Relaxed structures: SnSi2Ge3

The Si and Sn atoms of SnSi2Ge3 were arranged in different patterns on the sites that they share. All patterns used one cell of 12 atoms with 6 of these sites, and the atoms and the lattice relaxed.

SnSi2Ge3 (Cm), Imm2 order, relaxed in PBEsol (Quantum ESPRESSO):
{"group": "Cm", "cell": {"a": 7.014, "b": 12.118, "c": 4.038, "beta": 125.13}, "sites": [["Ge", "2a", 0.2161, 0, 0.216], ["Ge", "4b", 0.2664, 0.3219, 0.2665], ["Si", "4b", 0.0002, 0.169, 0.0002], ["Sn", "2a", 0.0008, 0.5, 0.0006]]}
